Crystal record: C18H10Cl2As2O4 (P21/c)

C18H10Cl2As2O4 was derived from C18H10Cl2N2O4 (P21) by replacing N by As.

The geometry is from r2SCAN+D3(BJ) (our DFT code, 500 eV cutoff) under symmetry constraints. Values from rVV10 (our DFT code) follow a separate relaxation.

Computing times, on virtual CPUs of a shared AMD EPYC server
Method | k-points | One run
r2SCAN+D3(BJ) (our DFT code) | 3×9×2 | 2.8 min on 4 CPUs
rVV10 (our DFT code) | 3×9×2 | 2 min on 2 CPUs
TASK (VASP) | 3×9×2 | not given
r2SCAN+rVV10 (VASP) | 3×9×2 | not given
HISS+SOC (our DFT code) | 2×5×1 | 8.4 min on 16 CPUs
HSE06+D3(BJ) (VASP) | 4×10×2 | not given
HSE06+D3(BJ) (our DFT code) | 3×9×2 | 1.7 min on 16 CPUs
One run is the wall time to compute the 72-atom cell from scratch, at fixed geometry with those k-points, plus any analysis of its bands, orbitals and charges, which differs between methods. HSE06+D3(BJ) (VASP) takes its exact exchange from every second k-point along each axis.

An atom moved by 2.1 Å as the cell relaxed, so its bonds may not be those that it was built with. The cell's proportions changed by 30% as it relaxed. The formation energy's elemental references include diamond-cubic C. The density of states is a broadened average over interpolated bands, and can be 20% or more from the value at the Fermi level itself.

The crystal is monoclinic, P21/c (No. 14), with a = 14.498 Å, b = 3.451 Å, c = 17.874 Å, β = 114.8°. Its sites are H 4e (0.0106, 0.021, 0.2978), 4e (0.1634, 0.636, 0.3086), 4e (0.2752, 0.660, 0.1223), 4e (0.6948, 0.213, 0.2322), 4e (0.2897, 0.239, 0.4857); C 4e (0.0522, 0.549, 0.1845), 4e (0.4123, 0.302, 0.4414), 4e (0.4192, 0.057, 0.0226), 4e (0.1140, 0.561, 0.0777), 4e (0.4971, 0.375, 0.4215), 4e (0.0323, 0.523, 0.1007), 4e (0.1492, 0.614, 0.2442), 4e (0.2122, 0.626, 0.1394), 4e (0.2297, 0.655, 0.2214); As 4e (0.8925, 0.459, 0.0304); O 4e (0.3348, 0.122, 0.3980), 4e (0.3376, 0.128, 0.0355); Cl 4e (0.4905, 0.226, 0.3280).

At 0 K, r2SCAN+D3(BJ) finds no imaginary vibration at the zone centre.

Method | Formation energy (eV/atom) | Volume per atom (Å³) | Bulk modulus (GPa) | Density of states within 0.4 eV of E_F (states/eV per atom)
r2SCAN+D3(BJ) | −0.154 | 11.28 | n/a | 0.07
rVV10 | −0.192 | 11.35 | 17 | 0.07

It has no band gap in r2SCAN+D3(BJ), and the states at the Fermi level are mainly C p, As p and O p. It has none in HSE06+D3(BJ) either.